Computed properties of MgHgBeS3 (P3m1)

MgHgBeS3 was built from MgHgZnS3 (P3m1; itself made from ZnS by substitution) by replacing Zn by Be.

PBEsol: plane-wave DFT (VASP), gave the structure
HSE06@PBE: hybrid DFT (GPAW), at the PBEsol geometry
PET-MAD-S 1.6+D3(BJ): machine-learned potential, relaxed for itself

Computing times, on virtual CPUs of a shared Intel Xeon server
Method | k-points | One run
PBEsol (VASP) | 7×7×1 | not given
HSE06@PBE (GPAW) | 4×4×1 | 2.2 min on 2 CPUs
PET-MAD-S 1.6+D3(BJ) | n/a | under 1 s on 1 CPU
One run is the wall time to compute the 12-atom cell from scratch, at fixed geometry with those k-points, plus any analysis of its bands, orbitals and charges, which differs between methods.

Spin-orbit coupling is left out of the properties listed below, though the crystal holds Hg. The formation energy's elemental references include the S8 molecule.

Property | Method and value
Band gap (eV) | PBEsol gives 1.01, HSE06@PBE gives 2.05
Formation energy (eV/atom) | PBEsol gives −0.776, PET-MAD-S 1.6+D3(BJ) gives −0.974
Volume per atom (Å³) | PBEsol gives 20.48, PET-MAD-S 1.6+D3(BJ) gives 20.49
Bulk modulus (GPa) | PBEsol gives 65, PET-MAD-S 1.6+D3(BJ) gives 65

In PBEsol the gap is direct; the valence edge is mainly S p; the conduction edge is mainly S s and Hg s. mBJ in the program VASP has no result, as it failed a test of convergence.

At 0 K, PBEsol finds a vibration that is very soft or unstable.

data_MgHgBeS3
_symmetry_space_group_name_H-M 'P3m1'
_symmetry_Int_Tables_number 156
_cell_length_a 3.823
_cell_length_b 3.823
_cell_length_c 19.416
_cell_angle_alpha 90
_cell_angle_beta 90
_cell_angle_gamma 120
loop_
_atom_site_label
_atom_site_fract_x
_atom_site_fract_y
_atom_site_fract_z
Mg1 0.6667 0.3333 0.3398
Mg2 0 0 0.9782
S1 0.3333 0.6667 0.9293
S2 0.6667 0.3333 0.4641
S3 0.6667 0.3333 0.7912
S4 0.3333 0.6667 0.2917
S5 0 0 0.6543
S6 0 0 0.1025
Be1 0.3333 0.6667 0.823
Be2 0.6667 0.3333 0.6845
Hg1 0.3333 0.6667 0.1648
Hg2 0 0 0.5267